Crystal record: Bi6Te5Se (P3m1)

The starting structure is that of BiTe (P-3m1), with 1/6 of the Te replaced by Se in one ordered arrangement.

We optimised the atoms and lattice with plane-wave PBE+D3(BJ) in VASP, keeping the symmetry. We then ran the hybrid HSE06@PBE (GPAW) and GLLB-SC (GPAW) on the result. For comparison we relaxed it with the machine-learned potential PET-OMAD-S+D3(BJ).

Computing times, on virtual CPUs of a shared server
Method | k-points | One run
PBE+D3(BJ) (VASP) | 7×7×1 | not given
GLLB-SC (GPAW) | 7×7×1 | 3.4 min on 2 CPUs
HSE06@PBE (GPAW) | 4×4×1 | 3.3 min on 4 CPUs
PET-OMAD-S+D3(BJ) | n/a | under 1 s on 1 CPU
One run is the wall time to compute the 12-atom cell from scratch, at fixed geometry with those k-points, plus any analysis of its bands, orbitals and charges, which differs between methods.

The HSE06@PBE k-mesh misses a band edge, which was reached by a step of 0.40 eV along the PBE+D3(BJ) bands. Spin-orbit coupling is left out of the properties listed below, though the crystal holds Bi and Te. A review of the runs doubts the band gap, as the k-points may have missed a band edge, or a crossing of bands.

Trigonal, P3m1 (No. 156), with a = 4.388 Å, c = 23.647 Å
Se 1b (1/3, 2/3, 0.7913)
Te 1b (1/3, 2/3, 0.0480), 1c (2/3, 1/3, 0.9400), 1a (0, 0, 0.6432), 1a (0, 0, 0.3655), 1c (2/3, 1/3, 0.2070)
Bi 1b (1/3, 2/3, 0.2916), 1c (2/3, 1/3, 0.7170), 1a (0, 0, 0.8670), 1a (0, 0, 0.1211), 1c (2/3, 1/3, 0.4682), 1b (1/3, 2/3, 0.5401)

Property | Method and value
Band gap (eV) | HSE06@PBE gives 0.15, GLLB-SC gives 0.17
Formation energy (eV/atom) | PBE+D3(BJ) gives −0.226, PET-OMAD-S+D3(BJ) gives −0.217
Volume per atom (Å³) | PBE+D3(BJ) gives 32.86, PET-OMAD-S+D3(BJ) gives 30.88
Bulk modulus (GPa) | PET-OMAD-S+D3(BJ) gives 44

The tight-binding model GFN1-xTB disagrees on the bulk modulus, giving 73 GPa.

At 0 K, PET-OMAD-S+D3(BJ) finds no imaginary vibration in a supercell of 48 atoms.